Relaxed structures: PdNi7Ge7Si

Biaxial strain was applied to PdNi7Ge7Si in the (001) plane. Positive strain is tensile. Indices refer to the conventional cell of the ordered crystal (Pm). The atoms and the rest of the lattice relaxed, so that the only stress is the imposed one.

PdNi7Ge7Si (Pm), -1.6% biaxial strain in the (001) plane, relaxed in PBE (VASP):
{"group": "Pm", "cell": {"a": 5.297, "b": 3.452, "c": 12.011, "beta": 90.16}, "sites": [["Ge", "1a", 0.1874, 0, 0.6949], ["Ge", "1a", 0.1881, 0, 0.2125], ["Ge", "1a", 0.6865, 0, 0.5373], ["Ge", "1a", 0.6932, 0, 0.0486], ["Ge", "1b", 0.2955, 0.5, 0.9675], ["Ge", "1b", 0.8086, 0.5, 0.2983], ["Ge", "1b", 0.8292, 0.5, 0.7828], ["Ni", "1a", 0.0012, 0, 0.905], ["Ni", "1a", 0.0177, 0, 0.4076], ["Ni", "1a", 0.499, 0, 0.3511], ["Ni", "1b", 0, 0.5, 0.5859], ["Ni", "1b", 0.4931, 0.5, 0.1584], ["Ni", "1b", 0.4963, 0.5, 0.6451], ["Ni", "1b", 0.9887, 0.5, 0.1046], ["Pd", "1a", 0.5019, 0, 0.8439], ["Si", "1b", 0.3138, 0.5, 0.4564]]}

PdNi7Ge7Si (Pm), -0.8% biaxial strain in the (001) plane, relaxed in PBE (VASP):
{"group": "Pm", "cell": {"a": 5.34, "b": 3.48, "c": 11.899, "beta": 90.12}, "sites": [["Ge", "1a", 0.1868, 0, 0.6945], ["Ge", "1a", 0.1877, 0, 0.2114], ["Ge", "1a", 0.6868, 0, 0.5381], ["Ge", "1a", 0.693, 0, 0.0497], ["Ge", "1b", 0.2959, 0.5, 0.9665], ["Ge", "1b", 0.8088, 0.5, 0.2992], ["Ge", "1b", 0.8288, 0.5, 0.7837], ["Ni", "1a", 0.0015, 0, 0.9054], ["Ni", "1a", 0.0184, 0, 0.4078], ["Ni", "1a", 0.4987, 0, 0.3506], ["Ni", "1b", 0.0001, 0.5, 0.5858], ["Ni", "1b", 0.4929, 0.5, 0.1589], ["Ni", "1b", 0.4958, 0.5, 0.6453], ["Ni", "1b", 0.9882, 0.5, 0.1038], ["Pd", "1a", 0.5025, 0, 0.8436], ["Si", "1b", 0.3141, 0.5, 0.4556]]}

PdNi7Ge7Si (Pm), +0.8% biaxial strain in the (001) plane, relaxed in PBE (VASP):
{"group": "Pm", "cell": {"a": 5.426, "b": 3.536, "c": 11.695, "beta": 90.04}, "sites": [["Ge", "1a", 0.186, 0, 0.6936], ["Ge", "1a", 0.1874, 0, 0.2094], ["Ge", "1a", 0.688, 0, 0.5395], ["Ge", "1a", 0.6932, 0, 0.0517], ["Ge", "1b", 0.2958, 0.5, 0.9646], ["Ge", "1b", 0.8086, 0.5, 0.301], ["Ge", "1b", 0.8277, 0.5, 0.7854], ["Ni", "1a", 0.0018, 0, 0.906], ["Ni", "1a", 0.0199, 0, 0.4083], ["Ni", "1a", 0.4976, 0, 0.3497], ["Ni", "1b", 0.0007, 0.5, 0.5858], ["Ni", "1b", 0.4928, 0.5, 0.1595], ["Ni", "1b", 0.4952, 0.5, 0.6454], ["Ni", "1b", 0.9875, 0.5, 0.1027], ["Pd", "1a", 0.5033, 0, 0.8432], ["Si", "1b", 0.3145, 0.5, 0.4542]]}

PdNi7Ge7Si (Pm), +1.6% biaxial strain in the (001) plane, relaxed in PBE (VASP) (doubtful):
{"group": "Pm", "cell": {"a": 5.469, "b": 3.564, "c": 11.591, "beta": 90.0}, "sites": [["Ge", "1a", 0.1856, 0, 0.6931], ["Ge", "1a", 0.1873, 0, 0.2083], ["Ge", "1a", 0.6888, 0, 0.5402], ["Ge", "1a", 0.6934, 0, 0.0529], ["Ge", "1b", 0.2956, 0.5, 0.9637], ["Ge", "1b", 0.8084, 0.5, 0.302], ["Ge", "1b", 0.8272, 0.5, 0.7863], ["Ni", "1a", 0.0019, 0, 0.9063], ["Ni", "1a", 0.0208, 0, 0.4086], ["Ni", "1a", 0.4969, 0, 0.3492], ["Ni", "1b", 0.0011, 0.5, 0.5858], ["Ni", "1b", 0.4926, 0.5, 0.1597], ["Ni", "1b", 0.495, 0.5, 0.6453], ["Ni", "1b", 0.987, 0.5, 0.1023], ["Pd", "1a", 0.5038, 0, 0.8429], ["Si", "1b", 0.3146, 0.5, 0.4533]]}

PdNi7Ge7Si (Pm), +1.6% biaxial strain in the (001) plane, other dimensions held, relaxed in PBE (VASP):
{"group": "Pm", "cell": {"a": 5.469, "b": 3.564, "c": 11.796, "beta": 90.08}, "sites": [["Ge", "1a", 0.1875, 0, 0.6936], ["Ge", "1a", 0.189, 0, 0.2096], ["Ge", "1a", 0.6896, 0, 0.5394], ["Ge", "1a", 0.695, 0, 0.0517], ["Ge", "1b", 0.294, 0.5, 0.9644], ["Ge", "1b", 0.8072, 0.5, 0.3009], ["Ge", "1b", 0.8258, 0.5, 0.7853], ["Ni", "1a", 0.0006, 0, 0.9054], ["Ni", "1a", 0.0191, 0, 0.408], ["Ni", "1a", 0.4961, 0, 0.3507], ["Ni", "1b", 0.0021, 0.5, 0.5863], ["Ni", "1b", 0.494, 0.5, 0.1587], ["Ni", "1b", 0.4961, 0.5, 0.6446], ["Ni", "1b", 0.9888, 0.5, 0.1034], ["Pd", "1a", 0.5022, 0, 0.8437], ["Si", "1b", 0.3129, 0.5, 0.4544]]}
